Relaxed structures: VMo4

A uniaxial stress strained VMo4 along [100]. Positive strain is tensile. The atoms and the rest of the lattice relaxed, so that the only stress is the imposed one.

VMo4 (Fmmm), -1.5% uniaxial strain along [100], relaxed in PBE (Quantum ESPRESSO):
{"group": "Fmmm", "cell": {"a": 3.085, "b": 4.464, "c": 22.022}, "sites": [["Mo", "8i", 0, 0, 0.1987], ["Mo", "8i", 0, 0, 0.4034], ["V", "4a", 0, 0, 0]]}

VMo4 (Fmmm), -3% uniaxial strain along [100], relaxed in PBE (Quantum ESPRESSO):
{"group": "Fmmm", "cell": {"a": 3.038, "b": 4.483, "c": 22.109}, "sites": [["Mo", "8i", 0, 0, 0.1987], ["Mo", "8i", 0, 0, 0.4035], ["V", "4a", 0, 0, 0]]}

VMo4 (Fmmm), -4.5% uniaxial strain along [100], relaxed in PBE (Quantum ESPRESSO):
{"group": "Fmmm", "cell": {"a": 2.991, "b": 4.506, "c": 22.199}, "sites": [["Mo", "8i", 0, 0, 0.1987], ["Mo", "8i", 0, 0, 0.4036], ["V", "4a", 0, 0, 0]]}

VMo4 (Fmmm), -4.5% uniaxial strain along [100], other dimensions held, relaxed in PBE (Quantum ESPRESSO):
{"group": "Fmmm", "cell": {"a": 2.991, "b": 4.447, "c": 21.937}, "sites": [["Mo", "8i", 0, 0, 0.1987], ["Mo", "8i", 0, 0, 0.4037], ["V", "4a", 0, 0, 0]]}
